Computed properties of Pb2Si3C5 (R3m)

This crystal was modelled from Sn2Si3C5 (R3m; itself made from SiC by substitution) by replacing Sn by Pb.

We optimised the atoms and lattice with plane-wave PBEsol in Quantum ESPRESSO, keeping the symmetry. For comparison we relaxed it with the machine-learned potential PET-OMAD-S.

Computing times, on virtual CPUs of a shared server
Method | k-points | One run
PBEsol (Quantum ESPRESSO) | 9×9×9 | 3.6 min on 8 CPUs
TPSS (VASP) | 9×9×9 | not given
PET-OMAD-S | n/a | under 1 s on 1 CPU
One run is the wall time to compute the 10-atom cell from scratch, at fixed geometry with those k-points, plus any analysis of its bands, orbitals and charges, which differs between methods.

The formation energy's elemental references include diamond-cubic C.

Trigonal, R3m (No. 160, hexagonal axes), with a = 3.318 Å, c = 41.502 Å
C 3a (0, 0, 0.8636), 3a (0, 0, 0.5890), 3a (0, 0, 0.4117), 3a (0, 0, 0.1372), 3a (0, 0, 0.0015)
Si 3a (0, 0, 0.9091), 3a (0, 0, 0.4561), 3a (0, 0, 0.1826)
Pb 3a (0, 0, 0.6445), 3a (0, 0, 0.0546)

Si has 4 C at 1.84 to 2.01 Å; Pb has 4 C at 2.15 to 2.30 Å.

Method | Formation energy (eV/atom) | Volume per atom (Å³) | Bulk modulus (GPa)
PBEsol | 0.672 | 13.19 | n/a
PET-OMAD-S | 0.675 | 13.23 | 156

It has no band gap in PBEsol. Local-orbital PBE in the program CP2K disagrees on the band gap, giving 0.30 eV.

At 0 K, PET-OMAD-S finds no imaginary vibration in a supercell of 40 atoms. In PBEsol it is unstable against its elements.